Relaxed structures: AlBiS2

In AlBiS2, one Al atom in 8 was replaced by Sn or Pb. All runs used one cell of 32 atoms, in which the atoms and the lattice relaxed.

AlBiS2 (C2/m), relaxed in r2SCAN (our DFT code):
{"group": "C2/m", "cell": {"a": 6.096, "b": 3.523, "c": 8.439, "beta": 103.89}, "sites": [["Al", "2c", 0, 0, 0.5], ["Bi", "2b", 0, 0.5, 0], ["S", "4i", 0.114, 0.5, 0.3415]]}

AlBiS2 (C2/m), relaxed in PBEsol (our DFT code):
{"group": "C2/m", "cell": {"a": 6.053, "b": 3.498, "c": 8.398, "beta": 103.88}, "sites": [["Al", "2c", 0, 0, 0.5], ["Bi", "2b", 0, 0.5, 0], ["S", "4i", 0.1134, 0.5, 0.3402]]}

AlBiS2 (C2/m), relaxed in r2SCAN+SOC (our DFT code):
{"group": "C2/m", "cell": {"a": 6.106, "b": 3.529, "c": 8.481, "beta": 103.97}, "sites": [["Al", "2d", 0, 0.5, 0.5], ["Bi", "2a", 0, 0, 0], ["S", "4i", 0.1139, 0, 0.3426]]}

AlBiS2 (C2/m), relaxed in HSE06 (our DFT code):
{"group": "C2/m", "cell": {"a": 6.078, "b": 3.511, "c": 8.414, "beta": 103.91}, "sites": [["Al", "2c", 0, 0, 0.5], ["Bi", "2b", 0, 0.5, 0], ["S", "4i", 0.1138, 0.5, 0.3412]]}

AlBiS2 (C2/m), relaxed in HISS (our DFT code):
{"group": "C2/m", "cell": {"a": 6.056, "b": 3.499, "c": 8.383, "beta": 103.91}, "sites": [["Al", "2c", 0, 0, 0.5], ["Bi", "2b", 0, 0.5, 0], ["S", "4i", 0.1138, 0.5, 0.3414]]}

AlBiS2 (C2/m), relaxed in LDA (CP2K):
{"group": "C2/m", "cell": {"a": 6.009, "b": 3.475, "c": 8.349, "beta": 103.89}, "sites": [["Al", "2d", 0, 0.5, 0.5], ["Bi", "2a", 0, 0, 0], ["S", "4i", 0.1135, 0, 0.341]]}

Sn substituting for Al in AlBiS2 (C2/m), 1 in 8, relaxed in r2SCAN (our DFT code):
32
Lattice="7.0299 0 6.0059 -1.4787 7.0729 5.9923 -1.4787 -7.0729 5.9923" pbc="T T T"
Bi -1.109 -4.231 4.494
Bi -1.109 -0.655 4.494
Al 3.12 0.854 4.546
Bi -1.109 2.822 4.494
S 1.629 -0.89 5.197
S 1.635 2.662 5.192
S 3.975 -2.576 6.765
S 3.913 0.875 6.821
Sn 2.406 -4.422 7.497
Al 2.406 -0.847 7.497
Bi -1.797 0.64 7.498
Bi 6.609 0.64 7.497
Al 2.406 2.653 7.497
Bi -1.798 4.249 7.486
S 0.839 -6.289 8.226
S 0.837 -2.576 8.229
S 0.899 0.875 8.173
S 0.9 4.403 8.172
S 3.183 -0.89 9.797
S 3.177 2.662 9.802
S 3.182 6.224 9.796
S 3.181 -4.406 9.919
Al 1.692 0.854 10.448
Al 1.692 4.447 10.449
Al 1.641 -2.626 10.538
Bi -2.588 -0.65 10.487
S 0.153 2.667 11.067
S 0.152 -0.849 11.19
S 2.433 -2.67 12.814
S 2.494 0.784 12.761
Bi 5.132 -2.824 13.501
Al 0.927 -0.915 13.49

Sn substituting for Al in AlBiS2 (C2/m), 1 in 8, relaxed in PBEsol (our DFT code):
32
Lattice="6.9965 0 5.9374 -1.4747 7.0293 5.9276 -1.4747 -7.0293 5.9276" pbc="T T T"
Bi -1.106 -4.262 4.446
Bi -1.106 -0.758 4.446
Bi -1.106 2.751 4.446
Al 3.104 0.852 4.497
S 1.608 -0.894 5.134
S 1.613 2.644 5.127
S 3.97 -2.547 6.691
S 3.903 0.877 6.755
Sn 2.392 -4.394 7.414
Al 2.392 -0.845 7.414
Bi -1.801 0.739 7.41
Bi 6.586 0.739 7.419
Al 2.392 2.636 7.414
Bi -1.802 4.282 7.4
S 0.817 -6.255 8.137
S 0.814 -2.547 8.138
S 0.881 0.877 8.074
S 0.88 4.378 8.072
S 3.177 -0.894 9.695
S 3.172 2.644 9.702
S 3.176 6.183 9.695
S 3.173 -4.383 9.832
Al 1.68 0.852 10.332
Al 1.68 4.421 10.333
Al 1.63 -2.608 10.424
Bi -2.581 -0.752 10.373
S 0.137 2.647 10.925
S 0.134 -0.846 11.062
S 2.493 0.774 12.619
S 2.429 -2.651 12.684
Al 0.917 -0.912 13.342
Bi 5.111 -2.747 13.356

Sn substituting for Al in AlBiS2 (C2/m), 1 in 8, relaxed in r2SCAN+SOC (our DFT code):
32
Lattice="7.1022 0 6.0083 -1.481 7.0888 5.9797 -1.481 -7.0888 5.9797" pbc="T T T"
Bi -1.111 -4.208 4.485
Bi -1.111 -0.686 4.485
Al 3.153 0.856 4.539
Bi -1.111 2.848 4.485
S 1.665 -0.897 5.192
S 1.67 2.667 5.186
S 4.011 -2.582 6.763
S 3.943 0.882 6.814
Sn 2.44 -4.428 7.489
Al 2.44 -0.853 7.489
Bi -1.785 0.673 7.488
Bi 6.666 0.673 7.49
Al 2.44 2.661 7.489
Bi -1.784 4.231 7.471
S 0.872 -6.295 8.212
S 0.869 -2.582 8.215
S 0.938 0.882 8.164
S 0.937 4.415 8.161
S 3.215 -0.897 9.786
S 3.211 2.667 9.792
S 3.213 6.233 9.784
S 3.214 -4.418 9.908
Al 1.728 0.856 10.438
Al 1.727 4.455 10.439
Al 1.673 -2.634 10.519
Bi -2.592 -0.683 10.464
S 0.185 2.671 11.05
S 0.187 -0.856 11.173
S 2.527 0.794 12.745
S 2.463 -2.674 12.797
Bi 5.184 -2.858 13.487
Al 0.959 -0.911 13.469

Sn substituting for Al in AlBiS2 (C2/m), 1 in 8, relaxed in HSE06 (our DFT code):
32
Lattice="7.0102 0 5.9888 -1.4724 7.0505 5.9727 -1.4724 -7.0505 5.9727" pbc="T T T"
Bi -1.104 -4.225 4.48
Bi -1.104 -0.654 4.48
Al 3.112 0.853 4.531
Bi -1.104 2.801 4.48
S 1.622 -0.886 5.181
S 1.63 2.654 5.176
S 3.964 -2.57 6.745
S 3.906 0.871 6.8
Sn 2.401 -4.409 7.474
Al 2.401 -0.847 7.474
Bi -1.787 0.644 7.477
Bi 6.589 0.644 7.471
Al 2.401 2.643 7.474
Bi -1.786 4.244 7.463
S 0.896 0.871 8.147
S 0.898 4.389 8.147
S 0.839 -6.268 8.2
S 0.838 -2.57 8.203
S 3.179 -0.886 9.767
S 3.172 2.654 9.772
S 3.178 6.205 9.766
S 3.175 -4.392 9.885
Al 1.69 0.853 10.416
Al 1.69 4.435 10.418
Al 1.639 -2.616 10.503
Bi -2.577 -0.655 10.452
S 0.154 2.659 11.035
S 0.151 -0.845 11.155
S 2.49 0.783 12.721
S 2.432 -2.661 12.774
Al 0.928 -0.911 13.447
Bi 5.116 -2.807 13.458

Sn substituting for Al in AlBiS2 (C2/m), 1 in 8, relaxed in HISS (our DFT code):
32
Lattice="6.9818 0 5.9625 -1.4699 7.025 5.9506 -1.4699 -7.025 5.9506" pbc="T T T"
Bi -1.102 -4.214 4.463
Bi -1.102 -0.645 4.463
Al 3.098 0.85 4.51
Bi -1.102 2.796 4.463
S 1.616 -0.88 5.159
S 1.624 2.645 5.155
S 3.939 -2.569 6.722
S 3.886 0.865 6.772
Sn 2.388 -4.394 7.444
Al 2.388 -0.847 7.444
Bi -1.778 0.634 7.448
Bi 6.555 0.634 7.44
Al 2.388 2.633 7.444
Bi -1.78 4.228 7.439
S 0.891 0.865 8.116
S 0.893 4.373 8.115
S 0.838 -6.238 8.163
S 0.838 -2.569 8.167
S 3.161 -0.88 9.73
S 3.153 2.645 9.733
S 3.159 6.183 9.728
S 3.156 -4.376 9.839
Bi -2.572 -0.642 10.414
Al 1.679 0.85 10.378
Al 1.678 4.419 10.378
Al 1.629 -2.606 10.461
S 0.151 2.649 11
S 0.148 -0.842 11.111
S 2.415 -2.652 12.724
S 2.469 0.787 12.676
Bi 5.087 -2.797 13.4
Al 0.919 -0.906 13.395

Sn substituting for Al in AlBiS2 (C2/m), 1 in 8, relaxed in LDA (CP2K):
32
Lattice="6.9589 0 5.9001 -1.4639 6.98 5.8869 -1.4639 -6.98 5.8869" pbc="T T T"
Bi -1.098 -4.235 4.415
Bi -1.098 -0.746 4.415
Bi -1.098 2.732 4.415
Al 3.088 0.845 4.468
S 1.607 -0.887 5.102
S 1.612 2.625 5.096
S 3.94 -2.53 6.646
S 3.878 0.871 6.708
Sn 2.382 -4.363 7.365
Al 2.382 -0.836 7.365
Bi -1.789 0.73 7.36
Bi 6.552 0.73 7.371
Al 2.382 2.617 7.365
Bi -1.79 4.252 7.352
S 0.885 0.871 8.022
S 0.885 4.347 8.021
S 0.825 -6.211 8.083
S 0.823 -2.53 8.084
S 3.156 -0.887 9.629
S 3.151 2.625 9.635
S 3.155 6.14 9.629
S 3.15 -4.352 9.762
Bi -2.562 -0.739 10.302
Al 1.676 0.845 10.262
Al 1.675 4.39 10.263
Al 1.624 -2.59 10.355
S 0.149 2.628 10.855
S 0.144 -0.84 10.988
S 2.474 0.769 12.534
S 2.414 -2.633 12.597
Bi 5.089 -2.728 13.266
Al 0.918 -0.907 13.252

Pb substituting for Al in AlBiS2 (C2/m), 1 in 8, relaxed in r2SCAN (our DFT code):
32
Lattice="6.9909 0 5.925 -1.5307 7.1569 5.9804 -1.5307 -7.1569 5.9804" pbc="T T T"
Bi -1.148 -4.465 4.485
Bi -1.148 -0.921 4.485
Al 3.084 0.862 4.526
Bi -1.148 2.694 4.485
S 1.588 2.683 5.139
S 1.589 -0.933 5.156
S 3.977 -2.481 6.655
S 3.844 0.905 6.805
Pb 2.347 -4.474 7.448
Al 2.347 -0.849 7.448
Bi -1.881 0.848 7.412
Al 2.347 2.684 7.448
Bi -1.883 4.512 7.412
Bi 6.576 0.848 7.483
S 0.851 0.905 8.09
S 0.85 4.461 8.09
S 0.717 -6.467 8.24
S 0.717 -2.481 8.24
S 3.106 -0.933 9.74
S 3.106 6.3 9.74
S 3.106 2.683 9.756
S 3.099 -4.473 10.029
Al 1.611 0.862 10.37
Al 1.611 4.504 10.369
Al 1.553 -2.653 10.507
Bi -2.679 -0.855 10.466
S 0.065 2.684 10.846
S 0.058 -0.857 11.136
S 2.447 0.69 12.636
S 2.314 -2.696 12.786
Al 0.817 -0.942 13.428
Bi 5.047 -2.645 13.464

Pb substituting for Al in AlBiS2 (C2/m), 1 in 8, relaxed in PBEsol (our DFT code):
32
Lattice="6.958 0 5.8726 -1.5258 7.1024 5.9302 -1.5258 -7.1024 5.9302" pbc="T T T"
Bi -1.144 -4.435 4.448
Bi -1.144 -0.914 4.448
Bi -1.144 2.668 4.448
Al 3.067 0.855 4.487
S 1.57 -0.929 5.104
S 1.571 2.663 5.088
S 3.968 -2.459 6.601
S 3.835 0.898 6.755
Pb 2.335 -4.439 7.384
Al 2.335 -0.85 7.384
Bi -1.871 0.85 7.364
Bi 6.541 0.85 7.404
Al 2.335 2.663 7.384
Bi -1.872 4.472 7.363
S 0.834 0.898 8.013
S 0.834 4.428 8.012
S 0.701 -6.42 8.167
S 0.701 -2.459 8.167
S 3.1 -0.929 9.664
S 3.098 2.663 9.68
S 3.099 6.256 9.664
S 3.089 -4.439 9.957
Al 1.602 0.855 10.281
Al 1.602 4.471 10.281
Al 1.542 -2.631 10.417
Bi -2.67 -0.857 10.378
S 0.055 2.664 10.741
S 0.044 -0.846 11.034
S 2.442 0.682 12.532
S 2.309 -2.675 12.686
Bi 5.015 -2.631 13.335
Al 0.809 -0.926 13.314

Pb substituting for Al in AlBiS2 (C2/m), 1 in 8, relaxed in r2SCAN+SOC (our DFT code):
32
Lattice="7.0555 0 5.9533 -1.5231 7.1515 5.9833 -1.5231 -7.1515 5.9833" pbc="T T T"
Bi -1.142 -4.519 4.487
Bi -1.142 -0.993 4.487
Al 3.116 0.862 4.538
Bi -1.142 2.648 4.487
S 1.627 -0.934 5.17
S 1.627 2.68 5.155
S 4.006 -2.501 6.688
S 3.884 0.907 6.816
Bi -1.858 0.897 7.4
Bi -1.862 4.556 7.407
Pb 2.385 -4.471 7.464
Al 2.385 -0.846 7.464
Bi 6.629 0.897 7.528
Al 2.385 2.682 7.464
S 0.887 0.907 8.112
S 0.887 4.46 8.113
S 0.763 -6.435 8.242
S 0.765 -2.501 8.241
S 3.144 -0.934 9.758
S 3.144 2.68 9.773
S 3.144 6.292 9.758
S 3.141 -4.474 10.013
Al 1.655 0.862 10.391
Al 1.654 4.502 10.39
Al 1.594 -2.649 10.522
Bi -2.665 -0.878 10.471
S 0.107 2.678 10.899
S 0.104 -0.859 11.154
S 2.484 0.717 12.67
S 2.361 -2.691 12.799
Al 0.862 -0.944 13.447
Bi 5.11 -2.596 13.505

Pb substituting for Al in AlBiS2 (C2/m), 1 in 8, relaxed in HSE06 (our DFT code):
32
Lattice="6.9727 0 5.9062 -1.5222 7.133 5.956 -1.5222 -7.133 5.956" pbc="T T T"
Bi -1.142 -4.458 4.467
Bi -1.142 -0.922 4.467
Al 3.077 0.86 4.51
Bi -1.142 2.671 4.467
S 1.585 -0.928 5.136
S 1.587 2.676 5.119
S 3.968 -2.481 6.636
S 3.841 0.903 6.781
Pb 2.345 -4.458 7.42
Al 2.345 -0.845 7.42
Bi -1.871 0.851 7.386
Al 2.345 2.675 7.42
Bi -1.872 4.493 7.386
Bi 6.561 0.851 7.454
S 0.848 0.903 8.06
S 0.848 4.447 8.06
S 0.722 -6.436 8.204
S 0.722 -2.481 8.204
S 3.104 -0.928 9.704
S 3.103 2.676 9.721
S 3.105 6.28 9.704
S 3.099 -4.457 9.981
Al 1.613 0.86 10.33
Al 1.612 4.491 10.331
Bi -2.664 -0.858 10.423
Al 1.555 -2.642 10.466
S 0.069 2.676 10.815
S 0.063 -0.853 11.092
S 2.445 0.697 12.592
S 2.319 -2.686 12.737
Bi 5.039 -2.64 13.41
Al 0.823 -0.938 13.376

Pb substituting for Al in AlBiS2 (C2/m), 1 in 8, relaxed in HISS (our DFT code):
32
Lattice="6.9521 0 5.8909 -1.5134 7.1049 5.9357 -1.5134 -7.1049 5.9357" pbc="T T T"
Bi -1.135 -4.446 4.452
Bi -1.135 -0.919 4.452
Al 3.069 0.854 4.495
Bi -1.135 2.666 4.452
S 1.584 -0.925 5.12
S 1.584 2.662 5.105
S 3.952 -2.482 6.622
S 3.831 0.897 6.757
Pb 2.341 -4.441 7.397
Al 2.341 -0.842 7.397
Bi -1.861 0.86 7.363
Bi 6.543 0.86 7.432
Al 2.341 2.664 7.397
Bi -1.863 4.487 7.363
S 0.851 0.897 8.038
S 0.851 4.43 8.038
S 0.73 -6.399 8.172
S 0.73 -2.482 8.172
S 3.098 -0.925 9.675
S 3.098 2.662 9.689
S 3.097 6.251 9.674
S 3.093 -4.443 9.932
Al 1.613 0.854 10.299
Al 1.613 4.471 10.298
Al 1.556 -2.634 10.432
Bi -2.648 -0.86 10.387
S 0.075 2.662 10.798
S 0.071 -0.854 11.056
S 2.438 0.706 12.558
S 2.318 -2.675 12.692
Al 0.828 -0.936 13.333
Bi 5.031 -2.618 13.367

Pb substituting for Al in AlBiS2 (C2/m), 1 in 8, relaxed in LDA (CP2K):
32
Lattice="6.9271 0 5.8432 -1.5043 7.0445 5.8832 -1.5043 -7.0445 5.8832" pbc="T T T"
Bi -1.128 -4.404 4.412
Bi -1.128 -0.908 4.412
Bi -1.128 2.639 4.412
Al 3.058 0.85 4.456
S 1.577 -0.917 5.072
S 1.578 2.642 5.059
S 3.94 -2.458 6.569
S 3.823 0.892 6.703
Pb 2.335 -4.403 7.334
Al 2.335 -0.841 7.334
Bi -1.847 0.854 7.314
Al 2.335 2.642 7.334
Bi -1.847 4.431 7.314
Bi 6.518 0.854 7.354
S 0.848 0.892 7.965
S 0.848 4.392 7.965
S 0.73 -6.347 8.099
S 0.73 -2.458 8.099
S 3.093 -0.917 9.596
S 3.093 2.642 9.609
S 3.094 6.201 9.596
S 3.084 -4.403 9.856
Al 1.613 0.85 10.212
Al 1.613 4.434 10.213
Al 1.553 -2.611 10.339
Bi -2.632 -0.858 10.296
S 0.083 2.642 10.695
S 0.073 -0.844 10.955
S 2.436 0.698 12.452
S 2.319 -2.652 12.587
Bi 5.013 -2.614 13.237
Al 0.831 -0.92 13.217
